Relaxed structures: HfSSe

Biaxial strain was applied to a sheet of HfSSe in its plane. Positive strain is tensile. Only the atoms relaxed in the strained cells.

A sheet of HfSSe, relaxed in LDA (Quantum ESPRESSO):
6
Lattice="6.2402 0 0 0 3.6116 0 0 0 16.2384" pbc="T T F"
Se 1.035 1.806 6.527
S 4.164 0 6.722
Hf 0 0 8.119
Hf 3.12 1.806 8.119
S 2.076 0 9.516
Se 5.205 1.806 9.711

A sheet of HfSSe, +0.8% biaxial strain in its plane, relaxed in r2SCAN (VASP):
6
Lattice="6.4539 0 0 0 3.7322 0 0 0 16.2384" pbc="T T F"
Se 1.069 1.866 6.538
S 4.309 0 6.747
Hf 0 0 8.119
Hf 3.227 1.866 8.119
S 2.145 0 9.491
Se 5.385 1.866 9.7

A sheet of HfSSe, +0.8% biaxial strain in its plane, relaxed in PBEsol (VASP):
6
Lattice="6.3596 0 0 0 3.68 0 0 0 16.2384" pbc="T T F"
Se 1.054 1.84 6.521
S 4.244 0 6.729
Hf 0 0 8.119
Hf 3.18 1.84 8.119
S 2.115 0 9.509
Se 5.306 1.84 9.717

A sheet of HfSSe, +0.8% biaxial strain in its plane, relaxed in LDA (Quantum ESPRESSO):
6
Lattice="6.2873 0 0 0 3.6421 0 0 0 16.2384" pbc="T T F"
Se 1.041 1.821 6.54
S 4.195 0 6.736
Hf 0 0 8.119
Hf 3.144 1.821 8.119
S 2.092 0 9.502
Se 5.246 1.821 9.698

A sheet of HfSSe, +1.6% biaxial strain in its plane, relaxed in r2SCAN (VASP):
6
Lattice="6.5051 0 0 0 3.7618 0 0 0 16.2384" pbc="T T F"
Se 1.077 1.881 6.551
S 4.343 0 6.761
Hf 0 0 8.119
Hf 3.253 1.881 8.119
S 2.162 0 9.477
Se 5.428 1.881 9.688

A sheet of HfSSe, +1.6% biaxial strain in its plane, relaxed in PBEsol (VASP):
6
Lattice="6.41 0 0 0 3.7092 0 0 0 16.2384" pbc="T T F"
Se 1.062 1.855 6.534
S 4.278 0 6.744
Hf 0 0 8.119
Hf 3.205 1.855 8.119
S 2.132 0 9.495
Se 5.348 1.855 9.705

A sheet of HfSSe, +1.6% biaxial strain in its plane, relaxed in LDA (Quantum ESPRESSO):
6
Lattice="6.3372 0 0 0 3.671 0 0 0 16.2384" pbc="T T F"
Se 1.049 1.836 6.553
S 4.229 0 6.751
Hf 0 0 8.119
Hf 3.169 1.836 8.119
S 2.109 0 9.488
Se 5.288 1.836 9.685

A sheet of HfSSe, +2.4% biaxial strain in its plane, relaxed in r2SCAN (VASP):
6
Lattice="6.5564 0 0 0 3.7914 0 0 0 16.2384" pbc="T T F"
Se 1.085 1.896 6.563
S 4.378 0 6.775
Hf 0 0 8.119
Hf 3.278 1.896 8.119
S 2.179 0 9.463
Se 5.471 1.896 9.675

A sheet of HfSSe, +2.4% biaxial strain in its plane, relaxed in PBEsol (VASP):
6
Lattice="6.4605 0 0 0 3.7384 0 0 0 16.2384" pbc="T T F"
Se 1.07 1.869 6.546
S 4.312 0 6.758
Hf 0 0 8.119
Hf 3.23 1.869 8.119
S 2.148 0 9.48
Se 5.391 1.869 9.692

A sheet of HfSSe, +2.4% biaxial strain in its plane, relaxed in LDA (Quantum ESPRESSO):
6
Lattice="6.3871 0 0 0 3.6999 0 0 0 16.2384" pbc="T T F"
Se 1.057 1.85 6.566
S 4.262 0 6.765
Hf 0 0 8.119
Hf 3.194 1.85 8.119
S 2.125 0 9.473
Se 5.33 1.85 9.673
